Crystal record: MoHfFeAl (P4mm)

MoHfFeAl was derived from MoMnFeAl (P4mm) by replacing Mn by Hf.

Structure relaxed by r2SCAN in our DFT code. Also run on that structure: the hybrid HSE06 (our DFT code). Relaxed separately: PBEsol (VASP).

Computing times, on virtual CPUs of a shared Intel Xeon server
Method | k-points | One run
r2SCAN (our DFT code) | 13×13×7 | 3.2 min on 2 CPUs
r2SCAN (VASP) | 13×13×7 | not given
PBEsol (VASP) | 13×13×7 | not given
mBEEF (VASP) | 13×13×7 | not given
MS2 (GPAW) | 13×13×7 | not given
HSE06 (our DFT code) | 11×11×6 | 3.4 min on 8 CPUs
RPA@PBEsol (VASP) | n/a | not given
PBEsol+DMFT (w2dynamics) | 20×20×8 | not given
One run is the wall time to compute the 4-atom cell from scratch, at fixed geometry with those k-points, plus any analysis of its bands, orbitals and charges, which differs between methods. The RPA's time for a cell covers about twenty starts of its program, on the primitive cell and several k-meshes, which count as one run. DMFT's k-points and times are for primitive cells, which can have fewer atoms, and one run covers its bands and all the iterations of its loop.

The cell's proportions changed by 22% as it relaxed. r2SCAN tends to overstate a metal's moments. The Fermi velocity is from interpolated bands, which at times puts it 10 to 20% too low. HSE06 tends to make a metal's bands too wide and its moments too large, so a GGA is often nearer to measurement. The density of states is a broadened average over interpolated bands, and can be 20% or more from the value at the Fermi level itself. Bulk MoHfFeAl was computed with parallel spins. At its relaxed geometry under PBEsol, the lower of two antiparallel starts ends about 25 meV per magnetic atom higher, and no other order was tried. That test may not hold for r2SCAN, which finds much larger moments.

The crystal is tetragonal, P4mm (No. 99), with a = 3.006 Å, c = 7.051 Å. Its sites are Al 1a (0, 0, 0.541); Hf 1b (1/2, 1/2, 0.237); Fe 1b (1/2, 1/2, 0.748); Mo 1a (0, 0, 0.946).

Property | Method and value
Formation energy (eV/atom) | r2SCAN gives −0.059, PBEsol gives −0.144
Spin moment per atom (μB) | r2SCAN gives 0.43, HSE06 gives 0.54, PBEsol gives 0.22
Volume per atom (Å³) | r2SCAN gives 15.93, PBEsol gives 15.24
Density of states at E_F (states/eV per atom) | r2SCAN gives 0.77, HSE06 gives 0.47, PBEsol gives 0.98
Mean Fermi velocity (10⁵ m/s) | r2SCAN gives 2.8, PBEsol gives 2.3

It has no band gap in r2SCAN, and the states at the Fermi level are mainly Fe d, Hf d and Mo d. It has none in HSE06 either. The machine-learned potential SevenNet-0 disagrees on the formation energy, giving −0.285 eV/atom. Dynamical mean-field theory (PBEsol+DMFT in w2dynamics; U = 6.6 eV and J = 0.82 eV on Fe d; U = 3.2 eV and J = 0.53 eV on Mo d) describes the paramagnet at 600 K. Such results depend on U and J. The paramagnet is a metal whose quasiparticles are damped, so its mass enhancement is rough. It has a mass enhancement of 1.9 and unscreened d moments of up to 0.9 μB.

At 0 K, the machine-learned potential SevenNet-0 finds no imaginary vibration in a supercell of 16 atoms. The RPA's numerical error is about 5 meV per atom in a crystal with a clear gap and 15 in one without (40 in a magnetic metal), or at times three times that, so it doesn't resolve smaller differences. Its formation energies count from magnetic elements whose own energies can be 0.1 to 0.2 eV per atom off. In RPA@PBEsol (VASP), at the r2SCAN geometry and so with some strain energy, this crystal's formation energy from the elements is −0.081 eV/atom.